Relaxed structures: YSc2GaN

One point defect at a time was put into YSc2GaN: Y-on-Sc antisite; B interstitial; O interstitial. The perfect cell has 30 atoms. Its lattice was held, and the atoms relaxed.

YSc2GaN (P4/mmm), relaxed in PBEsol:
{"group": "P4/mmm", "cell": {"a": 4.374, "c": 4.651}, "sites": [["Ga", "1c", 0.5, 0.5, 0], ["N", "1b", 0, 0, 0.5], ["Sc", "2e", 0, 0.5, 0.5], ["Y", "1a", 0, 0, 0]]}

YSc2GaN (P4/mmm), relaxed in r2SCAN+D3(BJ)-ATM:
{"group": "P4/mmm", "cell": {"a": 4.396, "c": 4.675}, "sites": [["Ga", "1c", 0.5, 0.5, 0], ["N", "1b", 0, 0, 0.5], ["Sc", "2e", 0, 0.5, 0.5], ["Y", "1a", 0, 0, 0]]}

A neutral Y-on-Sc antisite in YSc2GaN (P4/mmm), 30-atom cell, relaxed in r2SCAN:
{"group": "C2/m", "cell": {"a": 12.877, "b": 8.82, "c": 10.367, "beta": 111.59}, "sites": [["Ga", "4i", 0.0829, 0.5, 0.8353], ["Ga", "4i", 0.084, 0, 0.8356], ["Ga", "4i", 0.2496, 0.5, 0.4988], ["N", "4h", 0, 0.2398, 0.5], ["N", "8j", 0.1667, 0.2499, 0.1665], ["Sc", "2c", 0, 0, 0.5], ["Sc", "4g", 0, 0.238, 0], ["Sc", "4i", 0.1582, 0.5, 0.1609], ["Sc", "4i", 0.1754, 0, 0.1729], ["Sc", "8j", 0.1674, 0.2382, 0.6676], ["Y", "2d", 0, 0.5, 0.5], ["Y", "4e", 0.25, 0.25, 0], ["Y", "8j", 0.0834, 0.2456, 0.3323]]}

A neutral Y-on-Sc antisite in YSc2GaN (P4/mmm), 30-atom cell, relaxed in PBEsol:
{"group": "C2/m", "cell": {"a": 12.768, "b": 8.747, "c": 10.278, "beta": 111.58}, "sites": [["Ga", "4i", 0.0829, 0.5, 0.8354], ["Ga", "4i", 0.0839, 0, 0.8355], ["Ga", "4i", 0.2497, 0.5, 0.4989], ["N", "4h", 0, 0.2398, 0.5], ["N", "8j", 0.1666, 0.2499, 0.1664], ["Sc", "2c", 0, 0, 0.5], ["Sc", "4g", 0, 0.2399, 0], ["Sc", "4i", 0.1594, 0.5, 0.1619], ["Sc", "4i", 0.1743, 0, 0.1722], ["Sc", "8j", 0.1673, 0.2395, 0.6675], ["Y", "2d", 0, 0.5, 0.5], ["Y", "4e", 0.25, 0.25, 0], ["Y", "8j", 0.0834, 0.2459, 0.3324]]}

A neutral Y-on-Sc antisite in YSc2GaN (P4/mmm), 30-atom cell, relaxed in r2SCAN+D3(BJ)-ATM:
{"group": "C2/m", "cell": {"a": 12.833, "b": 8.791, "c": 10.331, "beta": 111.58}, "sites": [["Ga", "4i", 0.0829, 0.5, 0.8354], ["Ga", "4i", 0.084, 0, 0.8355], ["Ga", "4i", 0.2496, 0.5, 0.4989], ["N", "4h", 0, 0.2398, 0.5], ["N", "8j", 0.1666, 0.2499, 0.1665], ["Sc", "2c", 0, 0, 0.5], ["Sc", "4g", 0, 0.238, 0], ["Sc", "4i", 0.1583, 0.5, 0.1609], ["Sc", "4i", 0.1754, 0, 0.1729], ["Sc", "8j", 0.1674, 0.2383, 0.6676], ["Y", "2d", 0, 0.5, 0.5], ["Y", "4e", 0.25, 0.25, 0], ["Y", "8j", 0.0834, 0.2457, 0.3323]]}

A neutral B interstitial in YSc2GaN (P4/mmm), 30-atom cell, relaxed in r2SCAN:
31
Lattice="-4.4101 4.4101 4.6912 -4.4101 -4.4101 4.6912 4.4101 0 9.3824" pbc="T T T"
N 0.009 -0.046 2.24
Ga -2.165 -2.226 4.493
Y 0.249 0.278 4.602
Ga -2.127 2.184 4.586
Sc -4.323 -2.226 6.73
Sc -2.174 -0.08 6.799
N -4.401 0.004 6.932
N -0.011 -0.034 6.976
Sc 2.164 -0.106 7.205
Sc -4.368 2.184 7.21
Sc -0.022 2.184 7.274
B -2.227 -2.226 8.11
Y -4.161 -0.32 9.293
Y -0.255 -0.329 9.342
Ga -2.207 2.184 9.349
Ga -2.213 -2.226 10.276
Sc -4.512 2.184 11.395
Sc 0.027 2.184 11.419
Sc -6.584 0.039 11.49
Sc 2.219 -0.029 11.649
N -4.421 -0.008 11.667
N 0.011 0.015 11.707
Sc -0.01 -2.226 11.946
Sc -2.246 0.064 11.896
Y 0.022 0.178 14.009
Y -4.665 0.288 14.033
Y 0.022 4.19 14.009
Ga -2.225 -2.226 14.081
Ga -2.266 2.184 14.09
Sc -2.191 -0.013 16.34
N -4.399 -0.057 16.398

A neutral B interstitial in YSc2GaN (P4/mmm), 30-atom cell, relaxed in PBEsol:
31
Lattice="-4.3737 4.3737 4.6507 -4.3737 -4.3737 4.6507 4.3737 0 9.3015" pbc="T T T"
N 0.008 -0.043 2.227
Ga -2.143 -2.207 4.456
Ga -2.117 2.166 4.54
Y 0.235 0.26 4.563
Sc -4.292 -2.207 6.683
Sc -2.16 -0.071 6.747
N -4.366 0.001 6.877
N -0.007 -0.03 6.913
Sc 2.151 -0.106 7.139
Sc -4.339 2.166 7.131
Sc -0.027 2.166 7.204
B -2.2 -2.207 8.04
Y -4.139 -0.302 9.214
Y -0.242 -0.312 9.258
Ga -2.189 2.166 9.269
Ga -2.197 -2.207 10.182
Sc -4.47 2.166 11.309
Sc 0.024 2.166 11.34
Sc -6.534 0.03 11.398
Sc 2.199 -0.026 11.549
N -4.381 -0.012 11.564
N 0.008 0.01 11.599
Sc 0.001 -2.207 11.836
Sc -2.222 0.065 11.789
Y 0.021 0.16 13.889
Y -4.616 0.271 13.909
Y 0.021 4.173 13.889
Ga -2.209 -2.207 13.958
Ga -2.239 2.166 13.971
N -4.365 -0.051 16.25
Sc -2.175 -0.015 16.2

A neutral B interstitial in YSc2GaN (P4/mmm), 30-atom cell, relaxed in r2SCAN+D3(BJ)-ATM:
31
Lattice="-4.3957 4.3957 4.6747 -4.3957 -4.3957 4.6747 4.3957 0 9.3494" pbc="T T T"
N 0.009 -0.045 2.233
Ga -2.157 -2.219 4.478
Y 0.248 0.277 4.586
Ga -2.12 2.177 4.569
Sc -4.311 -2.219 6.704
Sc -2.167 -0.078 6.772
N -4.387 0.004 6.908
N -0.01 -0.033 6.951
Sc 2.157 -0.108 7.182
Sc -4.353 2.177 7.186
Sc -0.024 2.177 7.251
B -2.219 -2.219 8.082
Y -4.147 -0.318 9.261
Y -0.255 -0.329 9.308
Ga -2.2 2.177 9.316
Ga -2.206 -2.219 10.242
Sc -6.563 0.037 11.447
Sc -4.495 2.177 11.351
Sc 0.027 2.177 11.376
N -4.406 -0.009 11.625
Sc 2.211 -0.029 11.608
N 0.01 0.015 11.664
Sc -0.008 -2.219 11.907
Sc -2.239 0.066 11.857
Ga -2.218 -2.219 14.032
Y 0.022 0.179 13.959
Y -4.65 0.287 13.983
Ga -2.258 2.177 14.043
Y 0.022 4.175 13.959
N -4.385 -0.056 16.339
Sc -2.184 -0.013 16.282

A neutral O interstitial in YSc2GaN (P4/mmm), 30-atom cell, relaxed in r2SCAN:
{"group": "C2/m", "cell": {"a": 12.877, "b": 8.82, "c": 10.367, "beta": 111.59}, "sites": [["Ga", "4i", 0.0843, 0, 0.3321], ["Ga", "4i", 0.0986, 0.5, 0.3073], ["Ga", "4i", 0.2492, 0, 0.0014], ["N", "4g", 0, 0.2494, 0], ["N", "8j", 0.1645, 0.2514, 0.6663], ["O", "2d", 0, 0.5, 0.5], ["Sc", "2a", 0, 0, 0], ["Sc", "2b", 0, 0.5, 0], ["Sc", "4h", 0, 0.2639, 0.5], ["Sc", "4i", 0.1603, 0.5, 0.66], ["Sc", "4i", 0.1632, 0, 0.6647], ["Sc", "8j", 0.169, 0.2513, 0.1655], ["Y", "4f", 0.25, 0.25, 0.5], ["Y", "8j", 0.082, 0.2485, 0.8343]]}

A neutral O interstitial in YSc2GaN (P4/mmm), 30-atom cell, relaxed in PBEsol:
{"group": "C2/m", "cell": {"a": 12.768, "b": 8.747, "c": 10.278, "beta": 111.58}, "sites": [["Ga", "4i", 0.0839, 0, 0.3319], ["Ga", "4i", 0.0972, 0.5, 0.309], ["Ga", "4i", 0.2496, 0, 0.0009], ["N", "4g", 0, 0.2495, 0], ["N", "8j", 0.1653, 0.2507, 0.6666], ["O", "2d", 0, 0.5, 0.5], ["Sc", "2a", 0, 0, 0], ["Sc", "2b", 0, 0.5, 0], ["Sc", "4h", 0, 0.2626, 0.5], ["Sc", "4i", 0.1603, 0.5, 0.6602], ["Sc", "4i", 0.1637, 0, 0.6648], ["Sc", "8j", 0.1686, 0.2509, 0.1656], ["Y", "4f", 0.25, 0.25, 0.5], ["Y", "8j", 0.0824, 0.2482, 0.8343]]}

A neutral O interstitial in YSc2GaN (P4/mmm), 30-atom cell, relaxed in r2SCAN+D3(BJ)-ATM:
{"group": "C2/m", "cell": {"a": 12.833, "b": 8.791, "c": 10.331, "beta": 111.58}, "sites": [["Ga", "4i", 0.0842, 0, 0.3321], ["Ga", "4i", 0.0984, 0.5, 0.3078], ["Ga", "4i", 0.2492, 0, 0.0014], ["N", "4g", 0, 0.2494, 0], ["N", "8j", 0.1647, 0.2512, 0.6663], ["O", "2d", 0, 0.5, 0.5], ["Sc", "2a", 0, 0, 0], ["Sc", "2b", 0, 0.5, 0], ["Sc", "4h", 0, 0.2634, 0.5], ["Sc", "4i", 0.1606, 0.5, 0.6602], ["Sc", "4i", 0.1632, 0, 0.6647], ["Sc", "8j", 0.1689, 0.2512, 0.1654], ["Y", "4f", 0.25, 0.25, 0.5], ["Y", "8j", 0.0821, 0.2485, 0.8343]]}
